Relaxed structures: MnCoS

Hydrostatic pressure was applied to MnCoS. The atoms and the lattice relaxed at each pressure.

MnCoS (F-43m), at 1.5 GPa, spin-polarized, relaxed in PBEsol (Quantum ESPRESSO):
{"group": "F-43m", "cell": {"a": 5.329}, "sites": [["Co", "4d", 0.25, 0.25, 0.75], ["Mn", "4a", 0, 0, 0], ["S", "4b", 0, 0, 0.5]]}

MnCoS (F-43m), at 3 GPa, spin-polarized, relaxed in PBEsol (Quantum ESPRESSO):
{"group": "F-43m", "cell": {"a": 5.314}, "sites": [["Co", "4d", 0.25, 0.25, 0.75], ["Mn", "4a", 0, 0, 0], ["S", "4b", 0, 0, 0.5]]}

MnCoS (F-43m), at 6 GPa, spin-polarized, relaxed in PBEsol (Quantum ESPRESSO):
{"group": "F-43m", "cell": {"a": 5.285}, "sites": [["Co", "4d", 0.25, 0.25, 0.75], ["Mn", "4a", 0, 0, 0], ["S", "4b", 0, 0, 0.5]]}
